Relaxed structures: TiRhAs

Films of TiRhAs with (110) faces were cut to different thicknesses. Each has the bulk's composition, and bare surfaces. Indices refer to the conventional cell of the ordered crystal (F-43m). The in-plane lattice was held at the bulk's, and all atoms relaxed.

The (110) surface of TiRhAs (F-43m), 4.1 Å film, relaxed in r2SCAN (VASP) (doubtful):
6
Lattice="5.8606 0 0 0 4.1441 0 0 0 15.0592" pbc="T T F"
As 0.127 2.072 6.401
Rh 4.362 0 6.507
Ti 2.837 2.072 6.719
Ti 5.767 0 8.34
Rh 1.431 2.072 8.552
As 3.057 0 8.658

The (110) surface of TiRhAs (F-43m), 4.1 Å film, relaxed in PBEsol (VASP):
6
Lattice="5.8244 0 0 0 4.1185 0 0 0 15.0592" pbc="T T F"
As 0.103 2.059 6.415
Rh 4.354 0 6.524
Ti 2.824 2.059 6.701
Ti 5.736 0 8.359
Rh 1.441 2.059 8.535
As 3.015 0 8.644

The (110) surface of TiRhAs (F-43m), 6.2 Å film, relaxed in r2SCAN (VASP):
9
Lattice="5.8606 0 0 0 4.1441 0 0 0 17.1185" pbc="T T F"
As 0.106 2.072 6.384
Rh 4.348 0 6.613
Ti 2.897 2.072 6.557
As 2.874 0 8.559
Ti 5.811 0 8.559
Rh 1.522 2.072 8.559
Rh 4.348 0 10.506
Ti 2.897 2.072 10.561
As 0.106 2.072 10.735

The (110) surface of TiRhAs (F-43m), 6.2 Å film, relaxed in PBEsol (VASP):
9
Lattice="5.8244 0 0 0 4.1185 0 0 0 17.1185" pbc="T T F"
As 0.09 2.059 6.404
Rh 4.329 0 6.616
Ti 2.887 2.059 6.567
As 2.857 0 8.559
Ti 5.778 0 8.559
Rh 1.507 2.059 8.559
Rh 4.329 0 10.502
Ti 2.887 2.059 10.551
As 0.09 2.059 10.715

The (110) surface of TiRhAs (F-43m), 8.2 Å film, relaxed in r2SCAN (VASP):
12
Lattice="5.8606 0 0 0 4.1441 0 0 0 19.1777" pbc="T T F"
As 0.122 2.072 6.383
Rh 4.343 0 6.587
Ti 2.889 2.072 6.589
Ti 5.836 0 8.476
As 2.9 0 8.563
Rh 1.491 2.072 8.596
Rh 4.421 0 10.582
As 5.83 2.072 10.615
Ti 2.906 2.072 10.702
Ti 5.82 0 12.589
Rh 1.413 2.072 12.591
As 3.053 0 12.795

The (110) surface of TiRhAs (F-43m), 8.2 Å film, relaxed in PBEsol (VASP):
12
Lattice="5.8244 0 0 0 4.1185 0 0 0 19.1777" pbc="T T F"
As 0.105 2.059 6.404
Rh 4.33 0 6.601
Ti 2.881 2.059 6.602
Ti 5.798 0 8.492
As 2.883 0 8.569
Rh 1.477 2.059 8.589
Rh 4.39 0 10.589
As 5.795 2.059 10.609
Ti 2.886 2.059 10.686
Ti 5.793 0 12.575
Rh 1.418 2.059 12.576
As 3.017 0 12.774

The (110) surface of TiRhAs (F-43m), 10.3 Å film, relaxed in r2SCAN (VASP):
15
Lattice="5.8606 0 0 0 4.1441 0 0 0 21.2369" pbc="T T F"
As 0.118 2.072 6.368
Rh 4.353 0 6.586
Ti 2.897 2.072 6.573
Ti 5.828 0 8.489
As 2.901 0 8.556
Rh 1.494 2.072 8.57
Rh 4.379 0 10.618
Ti 2.94 2.072 10.618
As 5.849 2.072 10.618
As 2.901 0 12.681
Ti 5.828 0 12.747
Rh 1.494 2.072 12.667
Rh 4.353 0 14.651
Ti 2.897 2.072 14.664
As 0.118 2.072 14.869

The (110) surface of TiRhAs (F-43m), 10.3 Å film, relaxed in PBEsol (VASP):
15
Lattice="5.8244 0 0 0 4.1185 0 0 0 21.2369" pbc="T T F"
As 0.104 2.059 6.399
Rh 4.338 0 6.606
Ti 2.887 2.059 6.594
Ti 5.792 0 8.51
As 2.884 0 8.568
Rh 1.482 2.059 8.576
Rh 4.349 0 10.618
Ti 2.917 2.059 10.618
As 5.812 2.059 10.618
As 2.884 0 12.669
Ti 5.792 0 12.727
Rh 1.482 2.059 12.661
Rh 4.338 0 14.631
Ti 2.887 2.059 14.643
As 0.104 2.059 14.838
